Relaxed structures: BeAg2SiS4

The Be and Si atoms of BeAg2SiS4 were arranged in different patterns on the sites that they share. All patterns used one cell of 24 atoms with 6 of these sites, and the atoms and the lattice relaxed.

BeAg2SiS4 (C2), I-4 order, relaxed in HSE06 (VASP):
{"group": "C2", "cell": {"a": 7.96, "b": 9.668, "c": 5.629, "beta": 134.98}, "sites": [["Ag", "2a", 0, 0, 0], ["Ag", "2b", 0, 0.25, 0.5], ["Be", "2a", 0, 0.5, 0], ["S", "4c", 0.1841, 0.6232, 0.4343], ["S", "4c", 0.2497, 0.8767, 0.9338], ["Si", "2b", 0, 0.75, 0.5]]}

BeAg2SiS4 (started in C2), I-4 order, relaxed in PBEsol (VASP):
{"group": "I-4", "cell": {"a": 5.519, "c": 9.746}, "sites": [["Ag", "2a", 0, 0, 0], ["Ag", "2c", 0, 0.5, 0.25], ["Be", "2b", 0, 0, 0.5], ["S", "8g", 0.1922, 0.2482, 0.6227], ["Si", "2d", 0, 0.5, 0.75]]}

BeAg2SiS4 (started in C2), I-4 order, relaxed in r2SCAN (VASP):
{"group": "I-4", "cell": {"a": 5.623, "c": 9.658}, "sites": [["Ag", "2a", 0, 0, 0], ["Ag", "2c", 0, 0.5, 0.25], ["Be", "2b", 0, 0, 0.5], ["S", "8g", 0.1861, 0.2502, 0.6233], ["Si", "2d", 0, 0.5, 0.75]]}

BeAg2SiS4 (P1), relaxed in PBEsol (VASP):
24
Lattice="-2.7602 2.7599 4.8661 2.7712 -2.7703 4.8785 11.0592 5.5268 0.0067" pbc="T T T"
S 4.157 1.635 1.19
S 6.947 3.83 1.231
Si 5.515 2.823 2.42
Ag 8.368 5.619 2.391
Ag 2.644 -0.075 2.641
S 6.655 1.364 3.621
S 0.968 1.383 3.668
S 4.468 4.126 3.73
S 9.964 4.157 3.679
Ag 2.759 2.597 4.72
Be 0.057 -0.01 4.878
Si 5.449 -0.006 4.87
Ag 8.351 2.766 4.936
Be 5.571 5.552 4.857
Ag 13.763 2.814 4.984
S 1.377 -0.977 6.093
S 4.17 1.081 6.146
S 6.92 4.486 6.052
S 9.668 6.602 6.051
Ag 5.672 2.725 7.22
Be 2.773 -0.119 7.292
Si 8.308 5.561 7.322
S 1.722 1.36 8.495
S 9.363 4.136 8.534

BeAg2SiS4 (P1), relaxed in r2SCAN (VASP):
24
Lattice="-2.8171 2.8196 4.8116 2.8272 -2.8217 4.8184 11.3068 5.6596 0.0101" pbc="T T T"
S 4.263 1.742 1.171
S 7.085 3.899 1.23
Si 5.638 2.901 2.392
Ag 8.583 5.769 2.369
Ag 2.642 -0.182 2.697
S 0.981 1.416 3.62
S 6.763 1.421 3.569
S 10.229 4.246 3.627
S 4.595 4.205 3.69
Ag 2.813 2.641 4.652
Be 0.067 0.003 4.815
Si 5.59 0.025 4.813
Be 5.685 5.685 4.797
Ag 8.548 2.867 4.889
Ag 14.046 2.907 4.934
S 1.411 -0.955 6.025
S 7.069 4.627 5.982
S 9.848 6.714 5.967
S 4.292 1.091 6.069
Ag 5.81 2.802 7.121
Be 2.843 -0.114 7.202
Si 8.48 5.686 7.226
S 1.823 1.43 8.411
S 9.522 4.244 8.416

BeAg2SiS4 (C2), C2 order, relaxed in PBEsol (VASP):
{"group": "C2", "cell": {"a": 7.821, "b": 9.668, "c": 12.541, "beta": 107.92}, "sites": [["Ag", "2a", 0, 0.0954, 0], ["Ag", "2b", 0, 0.3154, 0.5], ["Ag", "4c", 0.1564, 0.5781, 0.3179], ["Ag", "4c", 0.1748, 0.8709, 0.8784], ["Be", "2a", 0, 0.5807, 0], ["Be", "4c", 0.1499, 0.3255, 0.8401], ["S", "4c", 0.0438, 0.4554, 0.144], ["S", "4c", 0.0644, 0.2076, 0.6847], ["S", "4c", 0.1003, 0.7119, 0.6516], ["S", "4c", 0.1353, 0.9505, 0.1911], ["S", "4c", 0.2205, 0.9602, 0.488], ["S", "4c", 0.2312, 0.7011, 0.0274], ["Si", "2b", 0, 0.8291, 0.5], ["Si", "4c", 0.1583, 0.0785, 0.3284]]}

BeAg2SiS4 (C2), C2 order, relaxed in r2SCAN (VASP):
{"group": "C2", "cell": {"a": 7.968, "b": 9.549, "c": 12.888, "beta": 107.95}, "sites": [["Ag", "2a", 0, 0.106, 0], ["Ag", "2b", 0, 0.3133, 0.5], ["Ag", "4c", 0.1574, 0.5803, 0.3114], ["Ag", "4c", 0.1756, 0.873, 0.8819], ["Be", "2a", 0, 0.5786, 0], ["Be", "4c", 0.1507, 0.3254, 0.8398], ["S", "4c", 0.0401, 0.4535, 0.142], ["S", "4c", 0.058, 0.2084, 0.6838], ["S", "4c", 0.0999, 0.7083, 0.646], ["S", "4c", 0.1368, 0.9504, 0.1976], ["S", "4c", 0.215, 0.9597, 0.4869], ["S", "4c", 0.2298, 0.7006, 0.0307], ["Si", "2b", 0, 0.8283, 0.5], ["Si", "4c", 0.159, 0.0774, 0.331]]}
